Computed properties of Co3Pt3Cu (R3m)

The starting structure is that of Co (Fm-3m), with 3/7 of the Co replaced by Pt and 1/7 of the Co replaced by Cu in one ordered arrangement.

Structure relaxed by r2SCAN in our DFT code. Also run on that structure: TM (VASP). Relaxed separately: PBEsol (our DFT code) and the machine-learned potential PET-OMat-S.

Computing times, on virtual CPUs of a shared AMD EPYC server
Method | k-points | One run
r2SCAN (our DFT code) | 16×16×16 | 2.2 min on 16 CPUs
PBEsol (our DFT code) | 16×16×16 | 1.8 min on 8 CPUs
r2SCAN (our DFT code, second run) | 16×16×16 | 3.2 min on 4 CPUs
TM (VASP) | 16×16×16 | not given
PET-OMat-S | n/a | under 1 s on 1 CPU
One run is the wall time to compute the 7-atom cell from scratch, at fixed geometry with those k-points, plus any analysis of its bands, orbitals and charges, which differs between methods.

TM is Tao and Mo's meta-GGA, which comes from an expansion of the density matrix. The density of states is a broadened average over interpolated bands, and can be 20% or more from the value at the Fermi level itself. Bulk Co3Pt3Cu was computed with parallel spins. At its relaxed geometry under PBEsol, the lower of two antiparallel starts ends within 15 meV per magnetic atom, so the true order is left open.

data_Co3Pt3Cu
_symmetry_space_group_name_H-M 'R3m'
_symmetry_Int_Tables_number 160
_cell_length_a 2.665
_cell_length_b 2.665
_cell_length_c 45.439
_cell_angle_alpha 90
_cell_angle_beta 90
_cell_angle_gamma 120
loop_
_atom_site_label
_atom_site_fract_x
_atom_site_fract_y
_atom_site_fract_z
Co1 0 0 0.0035
Co2 0 0 0.8553
Co3 0 0 0.4264
Cu1 0 0 0.7151
Pt1 0 0 0.2901
Pt2 0 0 0.5683
Pt3 0 0 0.1412

Method | Formation energy (eV/atom) | Bulk modulus (GPa) | Density of states within 0.4 eV of E_F (states/eV per atom)
r2SCAN | 0.017 | n/a | 0.85
PBEsol | 0.062 | n/a | 1.10
PET-OMat-S | 0.037 | 190 | n/a
TM | n/a | n/a | 0.99

At 0 K, PET-OMat-S finds no imaginary vibration at the zone centre.